Crystal record: PbSi5GeC5 (Cm)

PbSi5GeC5 was derived from SnSi5Ge6 (Cm; itself made from SiGe by substitution) by replacing Sn by Pb, then replacing 83.3% of the Ge by C in an ordered pattern.

The geometry is from r2SCAN (VASP, 520 eV cutoff) under symmetry constraints. Values from the machine-learned potential PET-MAD-S 1.6 follow a separate relaxation.

Computing times, on virtual CPUs of a shared Intel Xeon server
Method | k-points | One run
r2SCAN (VASP) | 8×4×8 | 5.1 min on 2 CPUs
rSCAN (VASP) | 8×4×8 | 6.9 min on 2 CPUs
PET-MAD-S 1.6 | n/a | under 1 s on 1 CPU
One run is the wall time to compute the 12-atom cell from scratch, at fixed geometry with those k-points, plus any analysis of its bands, orbitals and charges, which differs between methods.

The formation energy's elemental references include diamond-cubic C. The density of states is a broadened average over interpolated bands, and can be 20% or more from the value at the Fermi level itself.

Property | Method and value
Formation energy (eV/atom) | r2SCAN gives 0.342, PET-MAD-S 1.6 gives 0.371
Volume per atom (Å³) | r2SCAN gives 13.04, PET-MAD-S 1.6 gives 13.05
Bulk modulus (GPa) | PET-MAD-S 1.6 gives 154
Density of states within 0.4 eV of E_F (states/eV per atom) | r2SCAN gives 0.09

It has no band gap in r2SCAN. The tight-binding model GFN1-xTB has no result, as it failed a test of convergence.

At 0 K, PET-MAD-S 1.6 finds no imaginary vibration in a supercell of 24 atoms. In r2SCAN it is unstable against its elements.

The crystal is monoclinic (Cm). Its primitive cell in POSCAR format:
PbSi5GeC5
1.0
0 3.2557 0
-1.4946 0 6.5215
7.3539 -1.6278 0.0601
Si C Ge Pb
5 5 1 1
Direct
0.9931 0.9765 0.9862
0.6561 0.827 0.3122
0.6924 0.334 0.3847
0.9933 0.5176 0.9866
0.342 0.1669 0.6841
0.4243 0.9819 0.8487
0.726 0.6215 0.452
0.0754 0.7912 0.1508
0.4204 0.4458 0.8408
0.7636 0.1228 0.5272
0.0853 0.2868 0.1707
0.3281 0.6781 0.6562